Computed properties of FeRu3P4 (C2)

This crystal was modelled from RuB (Immm) by replacing B by P, then replacing 25% of the Ru by Fe in an ordered pattern.

The DFT code relaxed the cell in PBEsol, with the DFT code's soft PAW datasets, plane waves to 420 eV, Gaussian smearing of 0.1 eV. A copy was also relaxed with the hybrid HSE06 and the machine-learned potential PET-OMat-S.

Computing times, on virtual CPUs of a shared AMD EPYC server
Method | k-points | One run
PBEsol | 9×9×7 | 78 s on 1 CPU
r2SCAN | 9×9×7 | 77 s on 1 CPU
HSE06 | 7×7×6 | 96 s on 4 CPUs
PET-OMat-S | n/a | under 1 s on 1 CPU
One run is the wall time to compute the 8-atom cell from scratch, at fixed geometry with those k-points, plus any analysis of its bands, orbitals and charges, which differs between methods.

A machine-learned potential finds that this structure, once disturbed, distorts and gains at least 88 meV per atom. The properties listed below are for a state with no moment on Fe. The formation energy's elemental references include orthorhombic P. HSE06 tends to make a metal's bands too wide and its moments too large, so a GGA is often nearer to measurement. The density of states is a broadened average over interpolated bands, and can be 20% or more from the value at the Fermi level itself.

data_FeRu3P4
_symmetry_space_group_name_H-M 'C2'
_symmetry_Int_Tables_number 5
_cell_length_a 5.843
_cell_length_b 6.633
_cell_length_c 5.916
_cell_angle_alpha 90
_cell_angle_beta 115.89
_cell_angle_gamma 90
loop_
_atom_site_label
_atom_site_fract_x
_atom_site_fract_y
_atom_site_fract_z
P1 0.3731 0.4868 0.119
P2 0.1236 0.5116 0.3644
Fe1 0 0.6885 0
Ru1 0 0.2183 0.5
Ru2 0 0.2885 0
Ru3 0 0.808 0.5

Property | PBEsol | HSE06 | PET-OMat-S
Formation energy (eV/atom) | −0.411 | −0.302 | −0.316
Volume per atom (Å³) | 12.89 | 13.09 | 13.52
Bulk modulus (GPa) | 221 | n/a | n/a
Density of states within 0.4 eV of E_F (states/eV per atom) | 0.53 | 0.16 | n/a
Shear modulus (GPa) | 49 | n/a | n/a

It has no band gap in PBEsol, and the states at the Fermi level are mainly Ru d and Fe d. It has none in HSE06 either.

At 0 K, PBEsol finds no imaginary vibration at the zone centre, though HSE06 finds it unstable, with imaginary vibration at the zone centre (down to 74i cm⁻¹).